Relaxed structures: GaAs

In GaAs, a fraction x of the Ga atoms was replaced by Al. Every composition used one cell of 8 atoms with 4 of these sites, and the atoms and the lattice relaxed.

GaAs (F-43m), relaxed in SCAN (GPAW):
{"group": "F-43m", "cell": {"a": 5.672}, "sites": [["As", "4c", 0.25, 0.25, 0.25], ["Ga", "4a", 0, 0, 0]]}
